Relaxed structures: TaNbC2

Films of TaNbC2 with (001) faces were cut to different thicknesses. Each has the bulk's composition, and bare surfaces. The in-plane lattice was held at the bulk's, and all atoms relaxed.

The (001) surface of TaNbC2 (I41/amd), 4.4 Å film, relaxed in r2SCAN:
8
Lattice="4.4725 0 0 0 4.4725 0 0 0 15.2502" pbc="T T F"
C 0 0 6.524
C 2.236 2.236 6.47
Nb 2.236 0 6.614
Ta 0 2.236 6.614
Ta 0 0 8.637
Nb 2.236 2.236 8.636
C 0 2.236 8.726
C 2.236 0 8.78

The (001) surface of TaNbC2 (I41/amd), 4.4 Å film, relaxed in PBEsol:
8
Lattice="4.4452 0 0 0 4.4452 0 0 0 15.2502" pbc="T T F"
C 0 0 6.517
C 2.223 2.223 6.478
Nb 2.223 0 6.618
Ta 0 2.223 6.618
Ta 0 0 8.632
Nb 2.223 2.223 8.633
C 0 2.223 8.733
C 2.223 0 8.772

The (001) surface of TaNbC2 (I41/amd), 6.7 Å film, relaxed in r2SCAN:
12
Lattice="4.4725 0 0 0 4.4725 0 0 0 17.4725" pbc="T T F"
C 0 0 6.443
C 2.236 2.236 6.396
Ta 0 2.236 6.646
Nb 2.236 0 6.652
Ta 0 0 8.736
C 0 2.236 8.716
Nb 2.236 2.236 8.736
C 2.236 0 8.757
Ta 2.236 0 10.827
Nb 0 2.236 10.82
C 0 0 11.03
C 2.236 2.236 11.076

The (001) surface of TaNbC2 (I41/amd), 6.7 Å film, relaxed in PBEsol:
12
Lattice="4.4452 0 0 0 4.4452 0 0 0 17.4725" pbc="T T F"
C 2.223 2.223 6.411
C 0 0 6.45
Nb 2.223 0 6.662
Ta 0 2.223 6.655
Ta 0 0 8.736
C 0 2.223 8.72
Nb 2.223 2.223 8.736
C 2.223 0 8.753
Ta 2.223 0 10.817
Nb 0 2.223 10.811
C 0 0 11.022
C 2.223 2.223 11.061

The (001) surface of TaNbC2 (I41/amd), 8.9 Å film, relaxed in r2SCAN:
16
Lattice="4.4725 0 0 0 4.4725 0 0 0 19.6949" pbc="T T F"
C 2.236 2.236 6.427
C 0 0 6.468
Nb 2.236 0 6.637
Ta 0 2.236 6.622
C 0 2.236 8.644
C 2.236 0 8.689
Ta 0 0 8.801
Nb 2.236 2.236 8.809
Ta 2.236 0 10.894
Nb 0 2.236 10.886
C 0 0 11.006
C 2.236 2.236 11.051
Nb 0 0 13.058
Ta 2.236 2.236 13.073
C 2.236 0 13.227
C 0 2.236 13.268

The (001) surface of TaNbC2 (I41/amd), 8.9 Å film, relaxed in PBEsol:
16
Lattice="4.4452 0 0 0 4.4452 0 0 0 19.6949" pbc="T T F"
C 2.223 2.223 6.449
C 0 0 6.482
Ta 0 2.223 6.641
Nb 2.223 0 6.654
C 2.223 0 8.704
C 0 2.223 8.668
Ta 0 0 8.797
Nb 2.223 2.223 8.807
Ta 2.223 0 10.898
Nb 0 2.223 10.888
C 0 0 10.991
C 2.223 2.223 11.027
Nb 0 0 13.041
Ta 2.223 2.223 13.054
C 2.223 0 13.212
C 0 2.223 13.246

The (001) surface of TaNbC2 (I41/amd), 11.1 Å film, relaxed in r2SCAN:
20
Lattice="4.4725 0 0 0 4.4725 0 0 0 21.9173" pbc="T T F"
C 2.236 2.236 6.401
C 0 0 6.452
Nb 2.236 0 6.616
Ta 0 2.236 6.61
Ta 0 0 8.725
C 2.236 0 8.732
C 0 2.236 8.692
Nb 2.236 2.236 8.732
C 0 0 10.945
Ta 2.236 0 10.959
Nb 0 2.236 10.959
C 2.236 2.236 10.972
Nb 0 0 13.185
C 2.236 0 13.185
C 0 2.236 13.225
Ta 2.236 2.236 13.193
Nb 2.236 0 15.301
Ta 0 2.236 15.307
C 0 0 15.516
C 2.236 2.236 15.465

The (001) surface of TaNbC2 (I41/amd), 11.1 Å film, relaxed in PBEsol:
20
Lattice="4.4452 0 0 0 4.4452 0 0 0 21.9173" pbc="T T F"
C 2.223 2.223 6.426
C 0 0 6.474
Nb 2.223 0 6.64
Ta 0 2.223 6.634
Ta 0 0 8.74
C 2.223 0 8.743
C 0 2.223 8.713
Nb 2.223 2.223 8.746
C 0 0 10.949
Ta 2.223 0 10.959
Nb 0 2.223 10.959
C 2.223 2.223 10.969
Nb 0 0 13.172
C 2.223 0 13.174
C 0 2.223 13.204
Ta 2.223 2.223 13.177
Nb 2.223 0 15.277
Ta 0 2.223 15.283
C 2.223 2.223 15.443
C 0 0 15.491
